Relaxed structures: InGaAl2O6

One point defect at a time was put into InGaAl2O6: Ga-on-Al antisite (site 2 of 2); Al-on-In antisite. The perfect cell has 40 atoms. Its lattice was held, and the atoms relaxed.

A neutral Ga-on-Al antisite (site 2 of 2) in InGaAl2O6 (R3), 40-atom cell, relaxed in PBEsol (VASP):
{"group": "R3", "cell": {"a": 10.043, "c": 13.341}, "sites": [["Al", "3a", 0, 0, 0.8484], ["Al", "9b", 0.0001, 0.5, 0.3527], ["Al", "9b", 0.1664, 0.3334, 0.1817], ["Ga", "3a", 0, 0, 0.1423], ["Ga", "3a", 0, 0, 0.3559], ["Ga", "9b", 0.1673, 0.8317, 0.4764], ["In", "3a", 0, 0, 0.6316], ["In", "9b", 0.0011, 0.5004, 0.6309], ["O", "9b", 0.0049, 0.1838, 0.0893], ["O", "9b", 0.0057, 0.6837, 0.0888], ["O", "9b", 0.0092, 0.3074, 0.5864], ["O", "9b", 0.0096, 0.8081, 0.5851], ["O", "9b", 0.0134, 0.1613, 0.7568], ["O", "9b", 0.024, 0.8652, 0.2495], ["O", "9b", 0.173, 0.4889, 0.0908], ["O", "9b", 0.1761, 0.1402, 0.9189]]}
